Relaxed structures: WGeSi

In WGeSi, one Ge atom in 9 was replaced by Ga or Sb. All runs used one cell of 27 atoms, in which the atoms and the lattice relaxed.

Ga substituting for Ge in WGeSi (I4mm), 1 in 9, relaxed in PBE (VASP):
{"group": "I4mm", "cell": {"a": 9.85, "c": 8.099}, "sites": [["Ga", "2a", 0, 0, 0.9991], ["Ge", "8c", 0.1666, 0.1666, 0.5008], ["Ge", "8d", 0, 0.332, 0.0014], ["Si", "2a", 0, 0, 0.3224], ["Si", "8c", 0.1653, 0.1653, 0.8291], ["Si", "8d", 0, 0.3337, 0.3291], ["W", "2a", 0, 0, 0.6675], ["W", "8c", 0.1684, 0.1684, 0.1721], ["W", "8d", 0, 0.334, 0.6702]]}

Sb substituting for Ge in WGeSi (I4mm), 1 in 9, relaxed in PBE (VASP):
{"group": "I4mm", "cell": {"a": 9.909, "c": 8.167}, "sites": [["Ge", "8c", 0.1671, 0.1671, 0.5011], ["Ge", "8d", 0, 0.3345, 0.0015], ["Sb", "2a", 0, 0, 0.9981], ["Si", "2a", 0, 0, 0.3364], ["Si", "8c", 0.1703, 0.1703, 0.8237], ["Si", "8d", 0, 0.334, 0.3288], ["W", "2a", 0, 0, 0.6652], ["W", "8c", 0.1678, 0.1678, 0.1734], ["W", "8d", 0, 0.3335, 0.6714]]}
